Relaxed structures: ScNbO4

In ScNbO4, every Sc atom was replaced by La or Lu. Each began in the structure of ScNbO4, and the atoms and the lattice relaxed within its symmetry.

LuNbO4 (P-4m2), held on the lattice of ScNbO4, relaxed in PBE (GPAW):
{"group": "P-4m2", "cell": {"a": 3.508, "c": 5.257}, "sites": [["Lu", "1c", 0.5, 0.5, 0.5], ["Nb", "1a", 0, 0, 0], ["O", "2g", 0, 0.5, 0.2725], ["O", "2g", 0, 0.5, 0.8197]]}
